Relaxed structures: Sr2OI2

In Sr2OI2, a fraction x of the I atoms was replaced by Br. Every composition used one cell of 10 atoms with 4 of these sites, and the atoms and the lattice relaxed.

Sr2OI2 (Ibam), relaxed in WC (SIESTA):
{"group": "Ibam", "cell": {"a": 7.279, "b": 13.087, "c": 6.446}, "sites": [["I", "8j", 0.1508, 0.3494, 0.5], ["O", "4a", 0, 0, 0.25], ["Sr", "8j", 0.1723, 0.0912, 0.5]]}

Sr4O2I3Br (Cm), relaxed in PBEsol (our DFT code):
{"group": "Cm", "cell": {"a": 14.621, "b": 6.387, "c": 7.323, "beta": 119.68}, "sites": [["Br", "2a", 0.3526, 0.5, 0.5021], ["I", "2a", 0.1498, 0, 0.5029], ["I", "2a", 0.1513, 0.5, 0.7983], ["I", "2a", 0.3489, 0, 0.21], ["O", "4b", 0.4988, 0.2499, 0.9991], ["Sr", "2a", 0.0829, 0, 0.8985], ["Sr", "2a", 0.0985, 0.5, 0.2597], ["Sr", "2a", 0.4073, 0, 0.7352], ["Sr", "2a", 0.4112, 0.5, 0.0952]]}

Sr4O2I3Br (Cm), relaxed in WC (SIESTA):
{"group": "Cm", "cell": {"a": 14.693, "b": 6.403, "c": 7.224, "beta": 118.99}, "sites": [["Br", "2a", 0.3534, 0.5, 0.5033], ["I", "2a", 0.1501, 0, 0.4997], ["I", "2a", 0.1513, 0.5, 0.7992], ["I", "2a", 0.3478, 0, 0.2061], ["O", "4b", 0.4988, 0.2497, 0], ["Sr", "2a", 0.0839, 0, 0.8999], ["Sr", "2a", 0.1001, 0.5, 0.2605], ["Sr", "2a", 0.4059, 0, 0.7351], ["Sr", "2a", 0.41, 0.5, 0.0962]]}

Sr2OIBr (Ima2), relaxed in PBEsol (our DFT code):
{"group": "Ima2", "cell": {"a": 6.32, "b": 12.381, "c": 7.369}, "sites": [["Br", "4b", 0.25, 0.1488, 0.598], ["I", "4b", 0.25, 0.6481, 0.3866], ["O", "4a", 0, 0, 0.2514], ["Sr", "4b", 0.25, 0.0972, 0.0797], ["Sr", "4b", 0.25, 0.5869, 0.9343]]}

Sr2OIBr (Ima2), relaxed in WC (SIESTA):
{"group": "Ima2", "cell": {"a": 6.349, "b": 12.545, "c": 7.226}, "sites": [["Br", "4b", 0.25, 0.1478, 0.6004], ["I", "4b", 0.25, 0.6496, 0.3907], ["O", "4a", 0, 0, 0.2493], ["Sr", "4b", 0.25, 0.0987, 0.0765], ["Sr", "4b", 0.25, 0.5879, 0.9331]]}

Sr4O2IBr3 (Cm), relaxed in PBEsol (our DFT code):
{"group": "Cm", "cell": {"a": 14.094, "b": 6.31, "c": 7.159, "beta": 119.82}, "sites": [["Br", "2a", 0.1469, 0, 0.5069], ["Br", "2a", 0.15, 0.5, 0.7875], ["Br", "2a", 0.352, 0.5, 0.4977], ["I", "2a", 0.3485, 0, 0.2127], ["O", "4b", 0.0016, 0.25, 0.0015], ["Sr", "2a", 0.0855, 0, 0.8878], ["Sr", "2a", 0.1001, 0.5, 0.2751], ["Sr", "2a", 0.4043, 0, 0.7331], ["Sr", "2a", 0.4095, 0.5, 0.0963]]}

Sr4O2IBr3 (Cm), relaxed in WC (SIESTA):
{"group": "Cm", "cell": {"a": 14.176, "b": 6.314, "c": 7.095, "beta": 119.31}, "sites": [["Br", "2a", 0.1468, 0, 0.5038], ["Br", "2a", 0.1497, 0.5, 0.7885], ["Br", "2a", 0.3526, 0.5, 0.5006], ["I", "2a", 0.3483, 0, 0.2101], ["O", "4b", 0.0016, 0.2502, 0.0019], ["Sr", "2a", 0.0868, 0, 0.8889], ["Sr", "2a", 0.1016, 0.5, 0.2765], ["Sr", "2a", 0.4029, 0, 0.7328], ["Sr", "2a", 0.4081, 0.5, 0.095]]}

Sr2OBr2 (Ibam), relaxed in WC (SIESTA):
{"group": "Ibam", "cell": {"a": 7.03, "b": 12.111, "c": 6.261}, "sites": [["Br", "8j", 0.1398, 0.3521, 0.5], ["O", "4a", 0, 0, 0.25], ["Sr", "8j", 0.1868, 0.0956, 0.5]]}
